Triclinic Mg3BeP2N6 from first principles

This crystal was modelled from Mg2PN3 (Cmc21) by replacing 25% of the Mg by Be in an ordered pattern.

Structure relaxed by r2SCAN in the program VASP. Also run on that structure: the hybrid HSE06 (Quantum ESPRESSO).

Computing times, on virtual CPUs of a shared Intel Xeon server
Method | k-points | One run
r2SCAN (VASP) | 5×5×5 | not given
GLLB-SC (GPAW) | 5×5×5 | 4.1 min on 2 CPUs
TASK (GPAW) | 5×5×5 | 11 min on 2 CPUs
sX-LDA (VASP) | 3×3×3 | not given
HSE06 (Quantum ESPRESSO) | 3×3×3 | not given
HSE06+BSE (VASP) | 6×6×7 | not given
One run is the wall time to compute the 12-atom cell from scratch, at fixed geometry with those k-points, plus any analysis of its bands, orbitals and charges, which differs between methods. The time of a method with +BSE in its name includes its semilocal bands and screening, but not the run whose gap it borrows.

The HSE06 k-mesh misses a band edge, which was reached by a step of 0.22 eV along the r2SCAN bands. The formation energy's elemental references include orthorhombic P. The thermal expansion is from quasi-harmonic theory to first order, for the perfect crystal. Against 74 measured crystals, r2SCAN's mean coefficient was typically 10% off, and one time in ten 30% or more. PBEsol's was no worse, at 9% and 21%. The phonons were computed in supercells, with k-meshes of their own. The learned potential's expansion is only a rough guide: typically 10% off PBEsol's, and at times a third or more.

The crystal is triclinic (P1). Its primitive cell in POSCAR format:
Mg3BeP2N6
1.0
4.6896 -2.7351 -0.0211
4.6719 2.7045 0.0029
-0.0087 0.02 4.7072
N Be Mg P
6 1 3 2
Direct
0.6443 0.4026 0.1273
0.3861 0.6168 0.6265
0.9447 0.3383 0.6056
0.0679 0.6174 0.0527
0.6631 0.051 0.5422
0.2919 0.9762 0.0511
0.0051 0.3259 0.9599
0.0049 0.6586 0.4918
0.6709 0.0003 0.0017
0.3163 0.0093 0.49
0.6695 0.341 0.4847
0.3353 0.6626 0.9792

Property | r2SCAN | HSE06
Band gap (eV) | 4.79 | 5.58
Formation energy (eV/atom) | −1.160 | n/a
Volume per atom (Å³) | 9.99 | n/a
Mean linear thermal expansion coefficient at 300 K (10⁻⁶/K) | 4.77 | n/a

In r2SCAN the gap is indirect; the valence edge is mainly N p; the conduction edge is mainly P p, N s and P s. Excitons were added by the Bethe-Salpeter equation (HSE06+BSE, in VASP), on PBEsol bands moved rigidly to the gap of HSE06. In tests, such excitons' binding energies lay up to 35% above those of published calculations. The ions are held still. In a polar crystal their screening weakens the real binding, at times severalfold if it is well under 1 eV. The equation's k-mesh and limited bands can put its refractive index 5% off, or 10% near the absorption edge. HSE06's gap is often 1 to 3 eV too narrow in a wide-gap crystal, and about 1 eV in a thin film, which puts the excitons too low by as much, and an index up to 15% too high. In HSE06+BSE, the lowest direct exciton's binding energy is 0.51 eV, the lowest bright exciton's energy is 5.60 eV and the mean refractive index at 589 nm is 2.13. The binding energy counts from the smallest direct gap, and that exciton is bright.

At 0 K, r2SCAN finds no imaginary vibration at the zone centre. Its r2SCAN energy of mixing from Mg2PN3 and Be2PN3 in the Cmc21 structure is +39 meV/atom.